Relaxed structures: SnO2

In SnO2, one Sn atom in 8 was replaced by As, Ru or W. All runs used one cell of 24 atoms, in which the atoms and the lattice relaxed.

SnO2 (Pbcn), relaxed in HISS:
{"group": "Pbcn", "cell": {"a": 4.692, "b": 5.695, "c": 5.189}, "sites": [["O", "8d", 0.2283, 0.1095, 0.4201], ["Sn", "4c", 0, 0.1648, 0.75]]}

As substituting for Sn in SnO2 (Pbcn), 1 in 8, relaxed in r2SCAN:
24
Lattice="-4.7368 0 -5.2432 4.6858 0 -5.197 -4.7113 -5.7261 -0.0231" pbc="T T T"
Sn -2.4 -3.834 -9.147
Sn -0.043 -0.935 -9.095
O -5.793 -5.075 -8.173
O -1.336 -2.262 -8.248
O -3.534 -3.556 -7.38
O 1.027 -0.575 -7.359
As -4.743 -4.813 -6.548
Sn -2.418 -1.918 -6.533
O -5.952 -3.556 -5.717
O -1.091 -0.575 -5.691
O -1.292 -3.461 -5.639
O 3.596 -0.609 -5.577
O -8.362 -5.119 -4.852
O -3.693 -5.075 -4.924
O 1.272 -2.262 -4.802
O -3.457 -2.227 -4.796
Sn -0.021 -0.935 -3.955
Sn -2.375 -3.813 -3.927
O -1.292 -2.227 -3.058
O -5.81 -5.119 -3.047
O -3.458 -3.461 -2.215
O 1.077 -0.609 -2.23
Sn -4.718 -4.784 -1.328
Sn -2.332 -1.918 -1.32

As substituting for Sn in SnO2 (Pbcn), 1 in 8, relaxed in PBEsol:
24
Lattice="-4.7505 0 -5.2567 4.6925 0 -5.2042 -4.7215 -5.7336 -0.0262" pbc="T T T"
Sn -2.412 -3.847 -9.166
Sn -0.049 -0.942 -9.112
O -1.342 -2.277 -8.261
O -5.81 -5.088 -8.181
O -3.554 -3.557 -7.396
O 1.025 -0.561 -7.372
As -4.758 -4.822 -6.564
Sn -2.431 -1.914 -6.548
O -5.962 -3.557 -5.733
O -1.098 -0.561 -5.704
O -1.291 -3.45 -5.644
O 3.592 -0.595 -5.575
O -8.377 -5.138 -4.874
O -3.706 -5.088 -4.947
O 1.269 -2.277 -4.816
O -3.471 -2.24 -4.81
Sn -0.024 -0.942 -3.965
Sn -2.383 -3.826 -3.936
O -1.294 -2.24 -3.062
O -5.831 -5.138 -3.05
O -3.474 -3.45 -2.228
O 1.086 -0.595 -2.244
Sn -4.729 -4.782 -1.334
Sn -2.334 -1.914 -1.324

As substituting for Sn in SnO2 (Pbcn), 1 in 8, relaxed in r2SCAN+D3(BJ):
24
Lattice="-4.7256 0 -5.2322 4.6747 0 -5.1861 -4.7002 -5.7121 -0.023" pbc="T T T"
Sn -2.395 -3.825 -9.127
Sn -0.043 -0.934 -9.076
O -5.783 -5.066 -8.156
O -1.331 -2.259 -8.229
O -3.528 -3.543 -7.366
O 1.028 -0.57 -7.345
As -4.732 -4.799 -6.534
Sn -2.412 -1.912 -6.519
O -5.936 -3.543 -5.703
O -1.091 -0.57 -5.678
O -1.286 -3.449 -5.626
O 3.585 -0.604 -5.564
O -3.681 -5.066 -4.913
O -8.34 -5.109 -4.843
O 1.267 -2.259 -4.793
O -3.452 -2.226 -4.787
Sn -2.369 -3.807 -3.918
Sn -0.021 -0.934 -3.947
O -5.798 -5.109 -3.04
O -1.287 -2.226 -3.05
O -3.452 -3.449 -2.211
O 1.077 -0.604 -2.227
Sn -4.707 -4.77 -1.325
Sn -2.326 -1.912 -1.318

As substituting for Sn in SnO2 (Pbcn), 1 in 8, relaxed in HSE06:
24
Lattice="-4.7272 0 -5.2302 4.6764 0 -5.1843 -4.7018 -5.7193 -0.023" pbc="T T T"
Sn -2.395 -3.825 -9.124
Sn -0.042 -0.93 -9.072
O -1.338 -2.252 -8.231
O -5.774 -5.061 -8.145
O -3.526 -3.563 -7.356
O 1.02 -0.578 -7.336
As -4.734 -4.813 -6.532
Sn -2.413 -1.919 -6.517
O -5.941 -3.563 -5.708
O -1.084 -0.578 -5.683
O -1.294 -3.463 -5.628
O 3.594 -0.616 -5.566
O -3.693 -5.061 -4.919
O -8.351 -5.104 -4.836
O 1.274 -2.252 -4.787
O -3.446 -2.217 -4.781
Sn -2.37 -3.805 -3.917
Sn -0.022 -0.93 -3.947
O -1.294 -2.217 -3.052
O -5.792 -5.104 -3.044
O -3.446 -3.463 -2.206
O 1.069 -0.616 -2.222
Sn -4.708 -4.781 -1.325
Sn -2.327 -1.919 -1.317

Ru substituting for Sn in SnO2 (Pbcn), 1 in 8, spin-polarized, relaxed in r2SCAN:
24
Lattice="-4.7127 0 -5.2597 4.6745 0 -5.225 -4.6936 -5.7209 -0.0173" pbc="T T T"
Sn -2.38 -3.816 -9.183
Sn -0.042 -0.927 -9.152
O -5.78 -5.072 -8.273
O -1.311 -2.251 -8.278
O -3.483 -3.534 -7.44
O 1.043 -0.592 -7.413
Ru -4.718 -4.853 -6.57
Sn -2.402 -1.934 -6.564
O -5.952 -3.534 -5.701
O -1.279 -3.458 -5.66
O -1.091 -0.592 -5.693
O 3.587 -0.611 -5.623
O -8.321 -5.11 -4.869
O -3.655 -5.072 -4.868
O 1.263 -2.251 -4.828
O -3.439 -2.217 -4.821
Sn -0.005 -0.927 -3.954
Sn -2.361 -3.793 -3.94
O -1.283 -2.217 -3.06
O -5.788 -5.11 -3.047
O -3.443 -3.458 -2.22
O 1.077 -0.611 -2.223
Sn -4.698 -4.778 -1.328
Sn -2.321 -1.934 -1.317

Ru substituting for Sn in SnO2 (Pbcn), 1 in 8, spin-polarized, relaxed in PBEsol:
24
Lattice="-4.7235 0 -5.2691 4.6761 0 -5.2263 -4.6998 -5.7322 -0.0214" pbc="T T T"
Sn -2.391 -3.829 -9.194
Sn -0.045 -0.935 -9.156
O -5.793 -5.094 -8.257
O -1.316 -2.268 -8.283
O -3.51 -3.538 -7.441
O 1.039 -0.574 -7.415
Ru -4.729 -4.855 -6.581
Sn -2.412 -1.927 -6.571
O -5.949 -3.538 -5.721
O -1.28 -3.452 -5.662
O -1.098 -0.574 -5.704
O 3.581 -0.598 -5.613
O -8.33 -5.131 -4.887
O -3.666 -5.094 -4.906
O 1.257 -2.268 -4.836
O -3.451 -2.234 -4.829
Sn -0.014 -0.935 -3.963
Sn -2.368 -3.816 -3.946
O -1.285 -2.234 -3.064
O -5.805 -5.131 -3.049
O -3.456 -3.452 -2.231
O 1.083 -0.598 -2.238
Sn -4.706 -4.781 -1.333
Sn -2.323 -1.927 -1.322

Ru substituting for Sn in SnO2 (Pbcn), 1 in 8, spin-polarized, relaxed in r2SCAN+D3(BJ):
24
Lattice="-4.7014 0 -5.249 4.6631 0 -5.2143 -4.6823 -5.7069 -0.0174" pbc="T T T"
Sn -2.375 -3.809 -9.164
Sn -0.042 -0.927 -9.133
O -5.768 -5.061 -8.255
O -1.306 -2.248 -8.26
O -3.477 -3.523 -7.426
O 1.043 -0.588 -7.399
Ru -4.706 -4.84 -6.557
Sn -2.396 -1.927 -6.55
O -5.935 -3.523 -5.688
O -1.091 -0.588 -5.68
O -1.273 -3.446 -5.648
O 3.576 -0.606 -5.61
O -8.299 -5.101 -4.86
O -3.644 -5.061 -4.859
O -3.433 -2.215 -4.812
O 1.258 -2.248 -4.819
Sn -2.355 -3.786 -3.932
Sn -0.006 -0.927 -3.946
O -1.278 -2.215 -3.053
O -5.777 -5.101 -3.039
O -3.438 -3.446 -2.217
O 1.078 -0.606 -2.22
Sn -4.687 -4.764 -1.325
Sn -2.315 -1.927 -1.315

Ru substituting for Sn in SnO2 (Pbcn), 1 in 8, spin-polarized, relaxed in HSE06:
24
Lattice="-4.7028 0 -5.2431 4.665 0 -5.2088 -4.6839 -5.7077 -0.0171" pbc="T T T"
Sn -2.375 -3.806 -9.154
Sn -0.042 -0.922 -9.122
O -1.313 -2.241 -8.254
O -5.763 -5.054 -8.246
O -3.473 -3.534 -7.413
O 1.034 -0.593 -7.383
Ru -4.708 -4.846 -6.55
Sn -2.397 -1.932 -6.543
O -5.942 -3.534 -5.686
O -1.081 -0.593 -5.682
O -1.28 -3.455 -5.643
O 3.585 -0.616 -5.607
O -8.308 -5.093 -4.852
O -3.652 -5.054 -4.854
O -3.426 -2.205 -4.802
O 1.265 -2.241 -4.811
Sn -2.356 -3.785 -3.928
Sn -0.005 -0.922 -3.943
O -1.286 -2.205 -3.054
O -5.772 -5.093 -3.039
O -3.433 -3.455 -2.213
O 1.071 -0.616 -2.214
Sn -4.689 -4.769 -1.324
Sn -2.315 -1.932 -1.313

Ru substituting for Sn in SnO2 (Pbcn), 1 in 8, spin-polarized, relaxed in HISS:
24
Lattice="-4.6713 0 -5.206 4.6388 0 -5.1765 -4.655 -5.6702 -0.0147" pbc="T T T"
Sn -2.356 -3.781 -9.092
Sn -0.037 -0.918 -9.065
O -5.724 -5.018 -8.196
O -1.303 -2.22 -8.202
O -3.443 -3.511 -7.363
O 1.031 -0.595 -7.336
Ru -4.675 -4.813 -6.504
Sn -2.377 -1.919 -6.498
O -5.907 -3.511 -5.645
O -1.273 -3.439 -5.609
O -1.072 -0.595 -5.642
O 3.569 -0.618 -5.578
O -8.26 -5.053 -4.811
O -3.627 -5.018 -4.812
O -3.4 -2.186 -4.768
O 1.262 -2.22 -4.776
Sn -2.34 -3.759 -3.901
Sn -0.003 -0.918 -3.914
O -5.73 -5.053 -3.02
O -1.279 -2.186 -3.034
O -3.406 -3.439 -2.193
O 1.062 -0.618 -2.194
Sn -4.659 -4.737 -1.313
Sn -2.302 -1.919 -1.303

W substituting for Sn in SnO2 (Pbcn), 1 in 8, spin-polarized, relaxed in r2SCAN:
24
Lattice="-4.7338 0 -5.2836 4.7 0 -5.253 -4.7169 -5.7336 -0.0153" pbc="T T T"
Sn -2.388 -3.809 -9.227
Sn -0.038 -0.929 -9.222
O -5.816 -5.093 -8.332
O -1.309 -2.248 -8.325
O -3.466 -3.549 -7.457
O 1.023 -0.601 -7.455
W -4.738 -4.809 -6.601
Sn -2.375 -1.926 -6.585
O -6.01 -3.549 -5.744
O -1.282 -3.474 -5.688
O -1.065 -0.601 -5.716
O 3.609 -0.629 -5.674
O -8.358 -5.114 -4.889
O -3.66 -5.093 -4.869
O -3.451 -2.23 -4.855
O 1.267 -2.248 -4.846
Sn -2.371 -3.807 -3.959
Sn -0.004 -0.929 -3.949
O -5.818 -5.114 -3.059
O -1.291 -2.23 -3.063
O -3.46 -3.474 -2.23
O 1.082 -0.629 -2.213
Sn -4.721 -4.793 -1.332
Sn -2.367 -1.926 -1.333

W substituting for Sn in SnO2 (Pbcn), 1 in 8, spin-polarized, relaxed in r2SCAN+D3(BJ):
24
Lattice="-4.7218 0 -5.273 4.6879 0 -5.2423 -4.7049 -5.7192 -0.0153" pbc="T T T"
Sn -2.382 -3.8 -9.209
Sn -0.038 -0.929 -9.204
O -5.803 -5.083 -8.317
O -1.303 -2.245 -8.308
O -3.459 -3.535 -7.445
O 1.023 -0.598 -7.441
W -4.726 -4.797 -6.587
Sn -2.369 -1.919 -6.572
O -5.993 -3.535 -5.73
O -1.277 -3.463 -5.676
O -1.066 -0.598 -5.703
O 3.598 -0.624 -5.661
O -8.332 -5.104 -4.881
O -3.649 -5.083 -4.858
O -3.444 -2.228 -4.847
O 1.26 -2.245 -4.837
Sn -2.365 -3.799 -3.951
Sn -0.004 -0.929 -3.941
O -5.808 -5.104 -3.052
O -1.286 -2.228 -3.055
O -3.453 -3.463 -2.226
O 1.081 -0.624 -2.21
Sn -4.709 -4.779 -1.33
Sn -2.361 -1.919 -1.329
